Relaxed structures: Ga3As2P

In Ga3As2P, one As atom in 10 was replaced by C, Si or Ge. All runs used one cell of 30 atoms, in which the atoms and the lattice relaxed.

C substituting for As in Ga3As2P (I-4m2), 1 in 10, relaxed in r2SCAN:
30
Lattice="-7.8256 3.9126 0 -3.9082 -7.8161 0 5.8669 1.9517 8.2398" pbc="T T T"
Ga -6.19 -5.851 0.233
Ga -5.544 1.947 0.233
As -3.998 -5.839 1.388
As -7.847 -2.039 1.41
As -3.886 -1.865 1.41
As -7.735 1.936 1.388
C -3.913 1.956 1.422
Ga -7.831 -4.213 2.6
Ga -3.903 0.309 2.6
Ga -3.919 -3.866 2.812
Ga -7.815 -0.037 2.812
Ga 0 0 2.813
P -5.922 -3.913 4.071
P -1.954 -3.908 4.124
P 1.991 -0.053 4.075
P -5.812 0.01 4.071
P -1.991 0.053 4.075
Ga -5.867 -1.952 5.424
Ga 1.912 -1.987 5.442
Ga -1.986 -1.908 5.412
Ga 1.986 1.908 5.412
Ga -1.912 1.987 5.442
As -3.913 1.956 6.825
As -3.906 -2.027 6.885
As -0.051 -2.005 6.883
As 0.051 2.005 6.883
As 3.906 2.027 6.885
Ga -3.956 -0.013 8.229
Ga 0 0 8.23
Ga 3.956 0.013 8.229

C substituting for As in Ga3As2P (I-4m2), 1 in 10, relaxed in PBE:
30
Lattice="-7.9204 3.9586 0 -3.9571 -7.911 0 5.9387 1.9762 8.334" pbc="T T T"
Ga -6.273 -5.922 0.243
Ga -5.605 1.969 0.243
As -4.049 -5.91 1.404
As -7.944 -2.067 1.429
As -3.934 -1.886 1.429
As -7.828 1.958 1.404
C -3.96 1.979 1.444
Ga -7.928 -4.268 2.631
Ga -3.949 0.316 2.631
Ga -3.966 -3.914 2.849
Ga -7.911 -0.038 2.849
Ga 0 0 2.849
P -5.996 -3.961 4.114
P 2.016 -0.054 4.12
P -5.882 0.009 4.114
P -2.016 0.054 4.12
P -1.979 -3.955 4.173
Ga -5.939 -1.976 5.48
Ga 1.933 -2.012 5.499
Ga -2.011 -1.93 5.471
Ga 2.011 1.93 5.471
Ga -1.933 2.012 5.499
As -3.96 1.979 6.898
As -3.954 -2.057 6.963
As -0.053 -2.033 6.962
As 0.053 2.033 6.962
As 3.954 2.057 6.963
Ga -4.004 -0.014 8.32
Ga 0 0 8.322
Ga 4.004 0.014 8.32

Si substituting for As in Ga3As2P (I-4m2), 1 in 10, relaxed in r2SCAN:
30
Lattice="-7.9191 3.9491 0 -3.967 -7.9129 0 5.943 1.9819 8.3643" pbc="T T T"
Ga -5.994 -5.936 0.046
Ga -9.888 -1.989 0.002
Ga -1.998 -1.975 0.002
Ga -5.892 1.972 0.046
As -3.959 -5.942 1.411
As -7.915 -1.981 1.434
As -3.971 -1.982 1.434
As -7.927 1.978 1.411
Si -3.96 1.975 1.423
Ga -7.921 -4.009 2.818
Ga -3.965 0.045 2.818
Ga -3.966 -3.97 2.852
Ga -7.921 0.007 2.852
Ga 0 0 2.858
P -5.947 -3.956 4.179
P -1.983 -3.956 4.182
P -5.939 -0.008 4.179
P -1.989 -0.01 4.178
P 1.989 0.01 4.178
Ga -5.943 -1.982 5.511
Ga -1.979 -1.98 5.521
Ga 1.979 -1.972 5.502
Ga -1.979 1.972 5.502
Ga 1.979 1.98 5.521
As -3.966 -1.989 6.942
As 0.008 -1.99 6.94
As -3.96 1.975 6.936
As -0.008 1.99 6.94
As 3.966 1.989 6.942
Ga 0 0 8.358

Si substituting for As in Ga3As2P (I-4m2), 1 in 10, relaxed in PBE:
30
Lattice="-8.0175 4.0013 0 -4.0135 -8.012 0 6.0155 2.0054 8.4614" pbc="T T T"
Ga -10.009 -2.011 0.001
Ga -2.022 -2 0.001
Ga -6.072 -6.011 0.05
Ga -5.959 2 0.05
As -4.008 -6.016 1.429
As -8.023 2.005 1.429
Si -4.009 2.001 1.444
As -8.012 -2.006 1.455
As -4.019 -2.005 1.455
Ga -8.018 -4.062 2.851
Ga -4.013 -4.02 2.888
Ga -8.018 0.009 2.888
Ga 0 0 2.895
Ga -4.013 0.052 2.851
P -6.02 -4.005 4.227
P -2.007 -4.006 4.231
P -6.011 -0.006 4.227
P -2.013 -0.008 4.226
P 2.013 0.008 4.226
Ga -6.015 -2.005 5.57
Ga -2.003 -2.003 5.58
Ga 2.002 -1.998 5.562
Ga -2.002 1.998 5.562
Ga 2.003 2.003 5.58
As -4.014 -2.015 7.021
As 0.007 -2.017 7.021
As -4.009 2.001 7.014
As -0.007 2.017 7.021
As 4.014 2.015 7.021
Ga 0 0 8.454

Ge substituting for As in Ga3As2P (I-4m2), 1 in 10, relaxed in r2SCAN:
30
Lattice="-7.9277 3.9526 0 -3.9718 -7.9213 0 5.9498 1.9843 8.3737" pbc="T T T"
Ga -5.975 -5.943 0.031
Ga -9.895 -1.99 0.002
Ga -2.004 -1.979 0.002
Ga -5.925 1.974 0.031
As -3.955 -5.95 1.414
As -7.921 -1.977 1.435
As -3.979 -1.992 1.435
As -7.944 1.981 1.414
Ge -3.964 1.976 1.422
Ga -7.928 -3.989 2.837
Ga -3.971 0.02 2.837
Ga -3.969 -3.978 2.855
Ga -7.93 0.009 2.855
Ga 0 0 2.861
P -5.949 -3.961 4.188
P -1.986 -3.961 4.186
P -5.95 -0.008 4.188
P -1.989 -0.013 4.185
P 1.989 0.013 4.185
Ga -5.95 -1.984 5.519
Ga -1.98 -1.986 5.528
Ga 1.985 -1.971 5.507
Ga -1.985 1.971 5.507
Ga 1.98 1.986 5.528
As -3.97 -1.986 6.946
As 0.011 -1.988 6.944
As -3.964 1.976 6.945
As -0.011 1.988 6.944
As 3.97 1.986 6.946
Ga 0 0 8.367

Ge substituting for As in Ga3As2P (I-4m2), 1 in 10, relaxed in PBE:
30
Lattice="-8.0286 4.0065 0 -4.0195 -8.0235 0 6.024 2.0085 8.4744" pbc="T T T"
Ga -6.048 -6.021 0.03
Ga -10.018 -2.013 0.002
Ga -2.03 -2.004 0.002
Ga -6.001 2.004 0.03
As -4.003 -6.028 1.433
As -8.045 2.011 1.433
Ge -4.014 2.003 1.444
As -8.019 -1.999 1.456
As -4.029 -2.018 1.456
Ga -8.028 -4.038 2.874
Ga -4.017 -4.03 2.893
Ga -8.031 0.013 2.893
Ga -4.021 0.021 2.874
Ga 0 0 2.9
P -6.022 -4.011 4.238
P -2.01 -4.012 4.237
P -6.026 -0.006 4.238
P -2.014 -0.013 4.236
P 2.014 0.013 4.236
Ga -6.024 -2.009 5.579
Ga -2.003 -2.01 5.59
Ga 2.01 -1.997 5.569
Ga -2.01 1.997 5.569
Ga 2.003 2.01 5.59
As -4.02 -2.011 7.028
As 0.011 -2.016 7.027
As -4.014 2.003 7.026
As -0.011 2.016 7.027
As 4.02 2.011 7.028
Ga 0 0 8.467
